Relaxed structures: GaAlN2

In GaAlN2, every Ga atom was replaced by Sc or Y. Each began in the structure of GaAlN2, and the atoms and the lattice relaxed within its symmetry.

GaAlN2 (C2/m), relaxed in PBEsol (VASP):
{"group": "C2/m", "cell": {"a": 9.703, "b": 2.925, "c": 5.071, "beta": 99.99}, "sites": [["Al", "4i", 0.1237, 0, 0.8753], ["Ga", "4i", 0.1265, 0.5, 0.3747], ["N", "2b", 0, 0.5, 0], ["N", "2c", 0, 0, 0.5], ["N", "4i", 0.247, 0.5, 0.7598]]}

GaAlN2 (C2/m), relaxed in LDA (CP2K):
{"group": "C2/m", "cell": {"a": 9.638, "b": 2.905, "c": 5.039, "beta": 99.98}, "sites": [["Al", "4i", 0.1238, 0, 0.8756], ["Ga", "4i", 0.1265, 0.5, 0.3745], ["N", "2b", 0, 0.5, 0], ["N", "2c", 0, 0, 0.5], ["N", "4i", 0.2468, 0.5, 0.7607]]}

YAlN2 (C2/m), unstable to distortion according to a learned potential, relaxed in PBEsol (VASP):
{"group": "C2/m", "cell": {"a": 10.54, "b": 3.176, "c": 5.626, "beta": 99.35}, "sites": [["Al", "4i", 0.1338, 0, 0.8849], ["N", "2b", 0, 0.5, 0], ["N", "2c", 0, 0, 0.5], ["N", "4i", 0.2397, 0.5, 0.785], ["Y", "4i", 0.1234, 0.5, 0.3608]]}

YAlN2 (C2/m), unstable to distortion according to a learned potential, relaxed in LDA (CP2K):
{"group": "C2/m", "cell": {"a": 10.462, "b": 3.151, "c": 5.577, "beta": 99.39}, "sites": [["Al", "4i", 0.1337, 0, 0.8842], ["N", "2b", 0, 0.5, 0], ["N", "2c", 0, 0, 0.5], ["N", "4i", 0.2398, 0.5, 0.7849], ["Y", "4i", 0.1237, 0.5, 0.3608]]}

ScAlN2 (C2/m), held on the lattice of GaAlN2, relaxed in PBEsol (VASP):
{"group": "C2/m", "cell": {"a": 9.703, "b": 2.925, "c": 5.071, "beta": 99.99}, "sites": [["Al", "4i", 0.1246, 0, 0.8759], ["N", "2b", 0, 0.5, 0], ["N", "2c", 0, 0, 0.5], ["N", "4i", 0.2439, 0.5, 0.7711], ["Sc", "4i", 0.1271, 0.5, 0.37]]}
